Computed properties of Fe3NiAsP (Pmn21)

This crystal was modelled from Fe3NiP2 (Pmn21; itself made from MnCoP by substitution) by replacing 50% of the P by As in an ordered pattern.

Structure relaxed by PBEsol in the program VASP. Also run on that structure: r2SCAN (VASP). Relaxed separately: the machine-learned potential MACE-MPA-0.

Computing times, on virtual CPUs of a shared Intel Xeon server
Method | k-points | One run
PBEsol (VASP) | 9×6×5 | 3 min on 6 CPUs
r2SCAN (VASP) | 9×6×5 | 12 min on 16 CPUs
MACE-MPA-0 | n/a | under 1 s on 1 CPU
One run is the wall time to compute the 12-atom cell from scratch, at fixed geometry with those k-points, plus any analysis of its bands, orbitals and charges, which differs between methods.

The formation energy's elemental references include orthorhombic P. The density of states is a broadened average over interpolated bands, and can be 20% or more from the value at the Fermi level itself. The spins were started parallel, and another order may lie lower.

The crystal is orthorhombic (Pmn21). Its primitive cell in extended XYZ format, in Å:
12
Lattice="3.5603 0 0 0 5.7197 0 0 0 6.6356" pbc="T T T"
P 1.78 5.69 4.119
P 0 0.03 0.801
As 0 2.839 2.51
As 1.78 2.881 5.828
Fe 0 4.176 4.441
Fe 1.78 4.539 2.186
Fe 0 1.18 5.504
Fe 1.78 1.544 1.124
Fe 0 0.567 2.903
Fe 1.78 5.153 6.221
Ni 1.78 2.152 3.747
Ni 0 3.567 0.429

Property | PBEsol | MACE-MPA-0 | r2SCAN
Formation energy (eV/atom) | −0.377 | −0.306 | n/a
Spin moment per atom (μB) | 0.66 | n/a | 0.77
Volume per atom (Å³) | 11.26 | 11.77 | n/a
Bulk modulus (GPa) | n/a | 141 | n/a
Density of states within 0.4 eV of E_F (states/eV per atom) | 0.84 | n/a | 0.59

It has no band gap in PBEsol, and the states at the Fermi level are mainly Fe d.

At 0 K, MACE-MPA-0 finds no imaginary vibration in a supercell of 24 atoms. Its PBEsol energy of mixing from Fe3NiP2 and Fe3NiAs2 in the Pmn21 structure is +6 meV/atom.